Relaxed structures: Mo4Se7Te

One point defect at a time was put into Mo4Se7Te: Se vacancy (site 3 of 7); Mo vacancy (site 1 of 4); Te-on-Mo antisite (site 4 of 4). The perfect cell has 48 atoms. Its lattice was held, and the atoms relaxed.

Mo4Se7Te (P3m1), relaxed in PBE+D3(BJ):
{"group": "P3m1", "cell": {"a": 3.304, "c": 25.709}, "sites": [["Mo", "1b", "1/3", "2/3", 0.1208], ["Mo", "1b", "1/3", "2/3", 0.6273], ["Mo", "1c", "2/3", "1/3", 0.3814], ["Mo", "1c", "2/3", "1/3", 0.874], ["Se", "1b", "1/3", "2/3", 0.4456], ["Se", "1b", "1/3", "2/3", 0.8092], ["Se", "1b", "1/3", "2/3", 0.9387], ["Se", "1c", "2/3", "1/3", 0.056], ["Se", "1c", "2/3", "1/3", 0.1855], ["Se", "1c", "2/3", "1/3", 0.5625], ["Se", "1c", "2/3", "1/3", 0.692], ["Te", "1b", "1/3", "2/3", 0.3071]]}

A neutral Se vacancy (site 3 of 7) in Mo4Se7Te (P3m1), 48-atom cell, relaxed in PBE+D3(BJ):
{"group": "P3m1", "cell": {"a": 6.608, "c": 25.709}, "sites": [["Mo", "1b", "1/3", "2/3", 0.3815], ["Mo", "1b", "1/3", "2/3", 0.8742], ["Mo", "1c", "2/3", "1/3", 0.1202], ["Mo", "1c", "2/3", "1/3", 0.6273], ["Mo", "3d", "1/6", "1/3", 0.6273], ["Mo", "3d", 0.1708, 0.3417, 0.1203], ["Mo", "3d", 0.3332, 0.1666, 0.8744], ["Mo", "3d", 0.3333, 0.1667, 0.3815], ["Se", "1b", "1/3", "2/3", 0.1852], ["Se", "1b", "1/3", "2/3", 0.5626], ["Se", "1b", "1/3", "2/3", 0.6921], ["Se", "1c", "2/3", "1/3", 0.4456], ["Se", "1c", "2/3", "1/3", 0.8097], ["Se", "1c", "2/3", "1/3", 0.9391], ["Se", "3d", 0.1665, 0.333, 0.8096], ["Se", "3d", 0.1667, 0.3333, 0.4456], ["Se", "3d", 0.1671, 0.3342, 0.9391], ["Se", "3d", 0.3276, 0.1638, 0.1843], ["Se", "3d", 0.3333, 0.1667, 0.5626], ["Se", "3d", 0.3334, 0.1667, 0.6921], ["Se", "3d", 0.3347, 0.1674, 0.0557], ["Te", "1c", "2/3", "1/3", 0.3071], ["Te", "3d", 0.1667, 0.3333, 0.3072]]}

A neutral Mo vacancy (site 1 of 4) in Mo4Se7Te (P3m1), 48-atom cell, relaxed in PBE+D3(BJ):
{"group": "P3m1", "cell": {"a": 6.608, "c": 25.709}, "sites": [["Mo", "1a", 0, 0, 0.8734], ["Mo", "1b", "1/3", "2/3", 0.1201], ["Mo", "1b", "1/3", "2/3", 0.6263], ["Mo", "3d", 0, 0.5, 0.8734], ["Mo", "3d", 0.0019, 0.501, 0.3858], ["Mo", "3d", 0.3334, 0.1667, 0.6267], ["Mo", "3d", 0.3335, 0.1667, 0.1203], ["Se", "1a", 0, 0, 0.0556], ["Se", "1a", 0, 0, 0.1849], ["Se", "1a", 0, 0, 0.5622], ["Se", "1a", 0, 0, 0.6915], ["Se", "1b", "1/3", "2/3", 0.4493], ["Se", "1b", "1/3", "2/3", 0.8087], ["Se", "1b", "1/3", "2/3", 0.9382], ["Se", "3d", 0.0005, 0.5003, 0.1852], ["Se", "3d", 0.0006, 0.5003, 0.6913], ["Se", "3d", 0.3157, 0.1578, 0.4442], ["Se", "3d", 0.3333, 0.1666, 0.9381], ["Se", "3d", 0.3334, 0.1667, 0.8086], ["Se", "3d", 0.5001, 0.0002, 0.0555], ["Se", "3d", 0.5008, 0.0015, 0.5617], ["Te", "1b", "1/3", "2/3", 0.3104], ["Te", "3d", 0.3249, 0.1624, 0.3086]]}

A neutral Te-on-Mo antisite (site 4 of 4) in Mo4Se7Te (P3m1), 48-atom cell, spin-polarized, relaxed in PBE+D3(BJ):
48
Lattice="-3.3038 -5.7223 0 6.6076 0 0 0 0 25.7087" pbc="T T T"
Se -1.652 -4.773 1.439
Se 1.652 -4.773 1.439
Se 0 -1.912 1.439
Se 3.304 -1.912 1.439
Mo 0 -3.82 3.104
Mo 3.304 -3.82 3.104
Mo 1.652 -0.958 3.104
Mo 4.956 -0.958 3.104
Se -1.652 -4.773 4.767
Se 1.652 -4.773 4.767
Se 0 -1.912 4.767
Se 3.304 -1.912 4.767
Te -0.001 -3.818 7.865
Te 3.305 -3.818 7.865
Te 1.652 -0.956 7.868
Te 4.956 -0.962 7.861
Mo -1.652 -4.769 9.777
Mo 1.652 -4.779 9.767
Mo -0.001 -1.91 9.777
Mo 3.305 -1.91 9.777
Se 0.01 -3.82 11.416
Se 3.294 -3.82 11.416
Se 1.652 -0.956 11.424
Se 4.956 -0.956 11.428
Se -1.652 -4.488 14.183
Se -0.06 -1.993 14.411
Se 3.364 -1.993 14.411
Se 1.652 -4.809 14.49
Mo -0.06 -3.85 16.117
Mo 3.365 -3.85 16.117
Mo 4.956 -1.024 16.118
Te 1.652 -0.606 16.113
Se 1.652 -4.808 17.744
Se -0.058 -1.992 17.822
Se 3.362 -1.992 17.822
Se -1.652 -4.492 18.048
Se 0.011 -3.818 20.841
Se 3.293 -3.818 20.841
Se 1.652 -0.954 20.833
Se 4.956 -0.953 20.831
Mo -1.652 -4.768 22.498
Mo 1.652 -4.775 22.51
Mo 0 -1.908 22.498
Mo 3.304 -1.908 22.498
Se -0.002 -3.815 24.164
Se 3.306 -3.815 24.164
Se 1.652 -0.953 24.16
Se 4.956 -0.961 24.166
